Relaxed structures: Ga3AlN2P2

In Ga3AlN2P2, one Ga atom in 18 (site 1 of 2) was replaced by Zn or Ge. All runs used one cell of 48 atoms, in which the atoms and the lattice relaxed.

Ga3AlN2P2 (Amm2), relaxed in r2SCAN:
{"group": "Amm2", "cell": {"a": 3.505, "b": 7.063, "c": 9.877}, "sites": [["Al", "2b", 0.5, 0, 0.5301], ["Ga", "2b", 0.5, 0, 0.0179], ["Ga", "4d", 0, 0.2471, 0.2284], ["N", "2a", 0, 0, 0.1229], ["N", "2a", 0, 0, 0.6207], ["P", "4e", 0.5, 0.2451, 0.3757]]}

Ga3AlN2P2 (Amm2), relaxed in PBEsol:
{"group": "Amm2", "cell": {"a": 3.505, "b": 7.047, "c": 9.86}, "sites": [["Al", "2b", 0.5, 0, 0.5311], ["Ga", "2b", 0.5, 0, 0.018], ["Ga", "4d", 0, 0.247, 0.228], ["N", "2a", 0, 0, 0.1225], ["N", "2a", 0, 0, 0.6212], ["P", "4e", 0.5, 0.2446, 0.3756]]}

Ga3AlN2P2 (Amm2), relaxed in r2SCAN+SOC:
{"group": "Amm2", "cell": {"a": 3.505, "b": 7.063, "c": 9.875}, "sites": [["Al", "2b", 0.5, 0, 0.5299], ["Ga", "2b", 0.5, 0, 0.0181], ["Ga", "4d", 0, 0.2473, 0.2284], ["N", "2a", 0, 0, 0.1231], ["N", "2a", 0, 0, 0.6206], ["P", "4e", 0.5, 0.2453, 0.3757]]}

Ga3AlN2P2 (Amm2), relaxed in HSE06:
{"group": "Amm2", "cell": {"a": 3.511, "b": 7.065, "c": 9.867}, "sites": [["Al", "2b", 0.5, 0, 0.5296], ["Ga", "2b", 0.5, 0, 0.0185], ["Ga", "4d", 0, 0.2471, 0.2283], ["N", "2a", 0, 0, 0.123], ["N", "2a", 0, 0, 0.6205], ["P", "4e", 0.5, 0.2452, 0.3759]]}

Zn substituting for Ga (site 1 of 2) in Ga3AlN2P2 (Amm2), 1 in 18, relaxed in r2SCAN:
48
Lattice="6.9087 -3.5368 -4.9948 -6.9087 3.5366 -4.9947 6.9088 7.0734 0.0002" pbc="T T T"
N 3.436 3.545 -8.777
N 6.912 6.98 -8.798
Zn 0 1.752 -7.834
Ga 3.386 1.757 -7.722
Ga 3.455 5.325 -7.703
Ga 6.909 5.315 -7.723
P 5.184 -1.735 -6.21
P -1.65 1.735 -6.2
P 1.649 1.731 -6.201
P 5.131 1.745 -6.237
P 8.632 1.747 -6.238
P -1.724 5.336 -6.22
P 1.722 5.336 -6.221
P 5.187 5.342 -6.22
P 8.632 5.342 -6.22
P 1.777 8.795 -6.236
Ga -5.198 3.517 -4.82
Ga -1.738 3.535 -4.809
Ga 1.719 3.532 -4.813
Ga 5.18 3.542 -4.815
Ga 8.649 3.543 -4.816
Ga 12.116 3.514 -4.824
Al 1.737 0 -4.688
Al 5.194 0.02 -4.699
Al 8.613 0.024 -4.703
Al -1.739 7.066 -4.698
Al 1.73 7.065 -4.697
Al 5.19 7.076 -4.692
N 3.469 -0.004 -3.771
N 6.905 0.109 -3.829
N -3.472 3.541 -3.752
N 3.452 3.534 -3.757
N 6.915 3.549 -3.763
N 10.383 3.529 -3.762
N -0.005 7.058 -3.784
N 3.458 7.074 -3.777
N 6.917 7.066 -3.763
N -0.008 3.542 -3.746
Ga 3.523 -1.797 -2.727
Ga -3.454 1.792 -2.707
Ga 0 1.791 -2.708
Ga 3.454 1.788 -2.705
Ga 6.908 1.794 -2.731
Ga -0.022 5.287 -2.723
Ga 3.455 5.285 -2.734
Ga 6.931 5.283 -2.723
P 1.723 1.802 -1.215
P 5.187 5.256 -1.243

Zn substituting for Ga (site 1 of 2) in Ga3AlN2P2 (Amm2), 1 in 18, relaxed in PBEsol:
48
Lattice="6.8978 -3.53 -4.9915 -6.8977 3.5294 -4.991 6.8978 7.0593 0.0004" pbc="T T T"
N 3.43 3.537 -8.762
N 6.901 6.973 -8.794
Zn 0 1.752 -7.853
Ga 3.373 1.75 -7.716
Ga 3.449 5.316 -7.7
Ga 6.898 5.307 -7.721
P 5.177 -1.729 -6.206
P -1.628 1.728 -6.201
P 1.628 1.721 -6.202
P 5.119 1.737 -6.232
P 8.62 1.74 -6.233
P -1.72 5.329 -6.214
P 1.718 5.329 -6.214
P 5.18 5.336 -6.214
P 8.618 5.336 -6.214
P 1.778 8.772 -6.231
Ga -5.188 3.509 -4.819
Ga -1.736 3.526 -4.808
Ga 1.715 3.521 -4.813
Ga 5.172 3.534 -4.813
Ga 8.637 3.536 -4.812
Ga 12.094 3.506 -4.824
Al 1.735 0.002 -4.677
Al 5.184 0.019 -4.688
Al 8.602 0.023 -4.693
Al -1.738 7.051 -4.683
Al 1.726 7.052 -4.684
Al 5.182 7.065 -4.681
N 3.464 -0.004 -3.761
N 6.894 0.105 -3.819
N -3.467 3.533 -3.753
N 3.446 3.525 -3.759
N 6.904 3.541 -3.763
N 10.368 3.521 -3.761
N -0.006 7.046 -3.773
N 3.453 7.062 -3.768
N 6.906 7.052 -3.754
N -0.008 3.535 -3.746
Ga 3.525 -1.796 -2.724
Ga -3.449 1.789 -2.71
Ga 0 1.788 -2.712
Ga 3.448 1.786 -2.708
Ga 6.897 1.794 -2.732
Ga -0.023 5.274 -2.723
Ga 3.45 5.272 -2.738
Ga 6.922 5.271 -2.723
P 1.72 1.801 -1.214
P 5.177 5.24 -1.242

Zn substituting for Ga (site 1 of 2) in Ga3AlN2P2 (Amm2), 1 in 18, relaxed in r2SCAN+SOC:
48
Lattice="6.9081 -3.5368 -4.9948 -6.908 3.5364 -4.9943 6.908 7.073 0.0002" pbc="T T T"
N 3.436 3.544 -8.777
N 6.911 6.979 -8.796
Zn 0 1.752 -7.834
Ga 3.385 1.757 -7.722
Ga 3.454 5.324 -7.702
Ga 6.908 5.314 -7.722
P 5.185 -1.737 -6.21
P -1.649 1.735 -6.2
P 1.649 1.731 -6.201
P 5.13 1.746 -6.237
P 8.632 1.749 -6.238
P -1.722 5.335 -6.22
P 1.72 5.335 -6.22
P 5.187 5.341 -6.22
P 8.632 5.341 -6.219
P 1.777 8.795 -6.236
Ga -5.197 3.516 -4.818
Ga -1.738 3.535 -4.808
Ga 1.719 3.531 -4.813
Ga 5.179 3.542 -4.814
Ga 8.648 3.543 -4.814
Ga 12.115 3.513 -4.823
Al 1.737 0.001 -4.689
Al 5.194 0.02 -4.7
Al 8.612 0.024 -4.705
Al -1.738 7.065 -4.698
Al 1.73 7.065 -4.697
Al 5.189 7.076 -4.692
N 3.469 -0.004 -3.772
N 6.904 0.108 -3.83
N -3.471 3.54 -3.752
N 3.451 3.534 -3.756
N 6.914 3.548 -3.763
N 10.382 3.528 -3.761
N -0.005 7.058 -3.783
N 3.457 7.074 -3.777
N 6.916 7.065 -3.764
N -0.008 3.542 -3.745
Ga 3.523 -1.797 -2.727
Ga -3.453 1.792 -2.706
Ga 0 1.79 -2.708
Ga 3.453 1.787 -2.705
Ga 6.908 1.793 -2.733
Ga -0.022 5.287 -2.723
Ga 3.455 5.285 -2.734
Ga 6.93 5.283 -2.722
P 1.723 1.8 -1.215
P 5.185 5.256 -1.243

Zn substituting for Ga (site 1 of 2) in Ga3AlN2P2 (Amm2), 1 in 18, relaxed in HSE06:
48
Lattice="6.93 -3.5332 -4.9896 -6.9301 3.5348 -4.9909 6.9301 7.068 -0.0011" pbc="T T T"
N 3.444 3.54 -8.773
N 6.934 6.969 -8.802
Zn -0.001 1.753 -7.857
Ga 3.387 1.759 -7.72
Ga 3.465 5.323 -7.686
Ga 6.931 5.311 -7.711
P 5.202 -1.732 -6.21
P -1.643 1.735 -6.183
P 1.641 1.73 -6.184
P 5.135 1.75 -6.229
P 8.659 1.752 -6.232
P -1.727 5.333 -6.221
P 1.725 5.332 -6.222
P 5.206 5.341 -6.221
P 8.658 5.341 -6.221
P 1.794 8.785 -6.229
Ga -5.212 3.516 -4.815
Ga -1.743 3.541 -4.795
Ga 1.722 3.537 -4.8
Ga 5.196 3.548 -4.804
Ga 8.676 3.548 -4.806
Ga 12.152 3.511 -4.82
Al 1.742 -0.007 -4.681
Al 5.209 0.021 -4.702
Al 8.64 0.026 -4.707
Al -1.745 7.055 -4.697
Al 1.735 7.054 -4.695
Al 5.208 7.064 -4.686
N 3.482 -0.009 -3.77
N 6.925 0.114 -3.839
N 3.462 3.534 -3.754
N 6.937 3.55 -3.761
N 10.417 3.529 -3.76
N -0.006 7.05 -3.784
N 3.469 7.066 -3.777
N 6.94 7.055 -3.759
N -3.484 3.542 -3.75
N -0.009 3.545 -3.739
Ga 3.542 -1.797 -2.729
Ga -3.465 1.792 -2.695
Ga 0 1.79 -2.697
Ga 3.465 1.787 -2.693
Ga 6.93 1.794 -2.724
Ga -0.026 5.286 -2.72
Ga 3.465 5.281 -2.734
Ga 6.957 5.277 -2.72
P 1.728 1.801 -1.22
P 5.203 5.247 -1.242

Ge substituting for Ga (site 1 of 2) in Ga3AlN2P2 (Amm2), 1 in 18, relaxed in r2SCAN:
48
Lattice="7.0132 -3.5411 -4.9282 -7.0133 3.5421 -4.929 7.0116 7.0799 -0.0007" pbc="T T T"
N 3.519 3.535 -8.665
N 0.001 0.066 -8.619
Ge 0 1.746 -7.595
Ga 3.532 1.748 -7.633
Ga 3.506 5.331 -7.618
Ga 7.012 5.31 -7.602
P 5.255 -1.734 -6.163
P -1.762 1.735 -6.173
P 1.761 1.738 -6.173
P -1.76 5.346 -6.162
P 1.757 5.345 -6.157
P 5.256 5.349 -6.158
P 8.77 5.347 -6.162
P 5.257 1.732 -6.133
P 8.756 1.729 -6.14
P 1.755 8.821 -6.136
Ga 8.754 3.544 -4.754
Ga -5.231 3.559 -4.755
Ga 12.241 3.554 -4.753
Ga 5.256 3.549 -4.747
Ga -1.732 3.554 -4.75
Ga 1.746 3.556 -4.741
Al 1.736 -0.012 -4.628
Al 5.237 -0.019 -4.629
Al 8.789 -0.017 -4.628
Al -1.744 7.081 -4.629
Al 1.755 7.076 -4.622
Al 5.262 7.067 -4.619
N 7.012 -0.088 -3.703
N -0.003 0.007 -3.738
N 3.488 -0.002 -3.747
N -3.486 3.54 -3.729
N 0.002 3.535 -3.718
N 3.499 3.538 -3.723
N 10.504 3.542 -3.719
N 7.009 3.552 -3.716
N 0.002 7.075 -3.733
N 3.511 7.082 -3.741
Ga -3.503 1.789 -2.694
Ga 0 1.789 -2.681
Ga 3.502 1.79 -2.695
Ga 7.012 1.828 -2.667
Ga -0.005 5.286 -2.678
Ga 3.504 5.287 -2.675
Ga 7.016 5.298 -2.678
Ga 10.493 5.29 -2.705
P 1.758 1.807 -1.235
P 5.266 5.281 -1.214

Ge substituting for Ga (site 1 of 2) in Ga3AlN2P2 (Amm2), 1 in 18, relaxed in PBEsol:
48
Lattice="7.0109 -3.5341 -4.9194 -7.011 3.5357 -4.9207 7.009 7.0659 -0.001" pbc="T T T"
N 0.001 0.065 -8.609
N 3.518 3.529 -8.645
Ge 0 1.74 -7.575
Ga 3.533 1.742 -7.628
Ga 3.505 5.323 -7.611
Ga 7.01 5.306 -7.595
P 5.253 -1.725 -6.154
P -1.77 1.726 -6.16
P 1.769 1.731 -6.16
P -1.76 5.342 -6.153
P 8.767 5.342 -6.153
P 5.255 1.725 -6.124
P 8.752 1.72 -6.13
P 1.757 5.341 -6.149
P 5.253 5.345 -6.15
P 1.754 8.798 -6.127
Ga -1.731 3.548 -4.745
Ga 5.254 3.543 -4.743
Ga 8.75 3.537 -4.75
Ga 12.239 3.549 -4.747
Ga -5.231 3.554 -4.749
Ga 1.746 3.551 -4.735
Al 1.735 -0.012 -4.608
Al 5.237 -0.018 -4.609
Al 8.784 -0.017 -4.607
Al -1.742 7.068 -4.611
Al 1.754 7.062 -4.603
Al 5.259 7.051 -4.599
N 7.01 -0.088 -3.689
N -0.003 0.007 -3.725
N 3.487 -0.001 -3.735
N -3.485 3.532 -3.729
N 0.002 3.528 -3.717
N 3.499 3.532 -3.721
N 7.006 3.543 -3.716
N 10.5 3.534 -3.719
N 0.002 7.062 -3.721
N 3.508 7.067 -3.728
Ga -3.502 1.788 -2.694
Ga 0 1.788 -2.68
Ga 3.502 1.789 -2.695
Ga 7.01 1.82 -2.669
Ga -0.006 5.275 -2.678
Ga 3.502 5.274 -2.673
Ga 7.014 5.284 -2.678
Ga 10.488 5.278 -2.708
P 1.758 1.81 -1.235
P 5.265 5.267 -1.213

Ge substituting for Ga (site 1 of 2) in Ga3AlN2P2 (Amm2), 1 in 18, relaxed in r2SCAN+SOC:
48
Lattice="7.0127 -3.5411 -4.9275 -7.0127 3.5422 -4.9284 7.0111 7.08 -0.0008" pbc="T T T"
N 3.518 3.535 -8.664
N 0.001 0.066 -8.617
Ge 0 1.747 -7.594
Ga 3.532 1.748 -7.632
Ga 3.506 5.331 -7.617
Ga 7.012 5.31 -7.601
P 5.255 -1.735 -6.162
P -1.761 1.736 -6.172
P 1.761 1.739 -6.172
P -1.76 5.346 -6.161
P 1.757 5.345 -6.156
P 5.255 5.348 -6.158
P 8.769 5.347 -6.162
P 5.257 1.733 -6.132
P 8.755 1.729 -6.139
P 1.754 8.821 -6.136
Ga 8.753 3.544 -4.753
Ga -5.231 3.559 -4.754
Ga 12.241 3.554 -4.752
Ga 5.255 3.549 -4.746
Ga -1.732 3.554 -4.749
Ga 1.746 3.556 -4.74
Al 1.736 -0.012 -4.627
Al 5.236 -0.019 -4.629
Al 8.788 -0.017 -4.627
Al -1.744 7.081 -4.629
Al 1.755 7.077 -4.622
Al 5.261 7.067 -4.62
N 7.011 -0.088 -3.702
N -0.003 0.007 -3.738
N 3.487 -0.003 -3.747
N -3.486 3.54 -3.728
N 0.002 3.535 -3.717
N 3.499 3.538 -3.722
N 10.504 3.542 -3.718
N 7.008 3.552 -3.716
N 0.002 7.075 -3.733
N 3.51 7.083 -3.741
Ga -3.503 1.789 -2.694
Ga 0 1.788 -2.681
Ga 3.502 1.79 -2.695
Ga 7.012 1.828 -2.667
Ga -0.005 5.287 -2.677
Ga 3.504 5.288 -2.674
Ga 7.015 5.299 -2.678
Ga 10.493 5.291 -2.705
P 1.758 1.806 -1.235
P 5.266 5.282 -1.214

Ge substituting for Ga (site 1 of 2) in Ga3AlN2P2 (Amm2), 1 in 18, relaxed in HSE06:
48
Lattice="7.0173 -3.5378 -4.9309 -7.0174 3.5389 -4.9316 7.0186 7.079 -0.0007" pbc="T T T"
N 3.523 3.533 -8.668
N 0.002 0.078 -8.619
Ge 0.001 1.747 -7.598
Ga 3.538 1.748 -7.644
Ga 3.51 5.329 -7.631
Ga 7.017 5.313 -7.611
P 5.257 -1.733 -6.167
P -1.763 1.733 -6.178
P 1.764 1.738 -6.178
P -1.762 5.344 -6.166
P 1.761 5.344 -6.16
P 5.259 5.348 -6.162
P 8.778 5.347 -6.167
P 5.262 1.732 -6.133
P 8.764 1.729 -6.141
P 1.758 8.818 -6.137
Ga 5.26 3.549 -4.741
Ga 8.761 3.544 -4.749
Ga -5.234 3.559 -4.749
Ga -1.733 3.552 -4.746
Ga 1.749 3.555 -4.736
Ga 12.252 3.558 -4.747
Al 1.737 -0.012 -4.632
Al 5.24 -0.02 -4.631
Al 8.796 -0.018 -4.629
Al -1.742 7.078 -4.632
Al 1.759 7.074 -4.624
Al 5.267 7.064 -4.623
N 7.017 -0.098 -3.7
N -0.002 0.007 -3.741
N 3.489 -0.002 -3.749
N -3.487 3.539 -3.731
N 0.002 3.534 -3.72
N 3.502 3.538 -3.724
N 10.513 3.544 -3.72
N 7.015 3.551 -3.717
N 0.004 7.073 -3.733
N 3.516 7.081 -3.741
Ga -3.506 1.787 -2.703
Ga 0 1.788 -2.688
Ga 3.505 1.79 -2.705
Ga 7.019 1.827 -2.672
Ga -0.003 5.285 -2.683
Ga 3.508 5.286 -2.682
Ga 7.023 5.298 -2.684
Ga 10.501 5.292 -2.713
P 1.76 1.807 -1.237
P 5.272 5.282 -1.213
